Relaxed structures: CuSnAl2S5

Hydrostatic pressure was applied to CuSnAl2S5. The atoms and the lattice relaxed at each pressure.

CuSnAl2S5 (P3m1), at 2 GPa, relaxed in rev-vdW-DF2 (Quantum ESPRESSO):
{"group": "P3m1", "cell": {"a": 3.551, "c": 14.68}, "sites": [["Al", "1b", "1/3", "2/3", 0.3213], ["Al", "1b", "1/3", "2/3", 0.6639], ["Cu", "1a", 0, 0, 0.1225], ["S", "1a", 0, 0, 0.3966], ["S", "1a", 0, 0, 0.7725], ["S", "1b", "1/3", "2/3", 0.0214], ["S", "1c", "2/3", "1/3", 0.2083], ["S", "1c", "2/3", "1/3", 0.5888], ["Sn", "1c", "2/3", "1/3", 0.9046]]}

CuSnAl2S5 (P3m1), at 4 GPa, relaxed in rev-vdW-DF2 (Quantum ESPRESSO):
{"group": "P3m1", "cell": {"a": 3.527, "c": 14.476}, "sites": [["Al", "1b", "1/3", "2/3", 0.3232], ["Al", "1b", "1/3", "2/3", 0.6614], ["Cu", "1a", 0, 0, 0.123], ["S", "1a", 0, 0, 0.4001], ["S", "1a", 0, 0, 0.7707], ["S", "1b", "1/3", "2/3", 0.0221], ["S", "1c", "2/3", "1/3", 0.2106], ["S", "1c", "2/3", "1/3", 0.5851], ["Sn", "1c", "2/3", "1/3", 0.9039]]}

CuSnAl2S5 (P3m1), at 8 GPa, relaxed in rev-vdW-DF2 (Quantum ESPRESSO):
{"group": "P3m1", "cell": {"a": 3.487, "c": 14.179}, "sites": [["Al", "1b", "1/3", "2/3", 0.3253], ["Al", "1b", "1/3", "2/3", 0.6583], ["Cu", "1a", 0, 0, 0.1237], ["S", "1a", 0, 0, 0.4045], ["S", "1a", 0, 0, 0.7681], ["S", "1b", "1/3", "2/3", 0.0233], ["S", "1c", "2/3", "1/3", 0.2139], ["S", "1c", "2/3", "1/3", 0.5801], ["Sn", "1c", "2/3", "1/3", 0.9029]]}
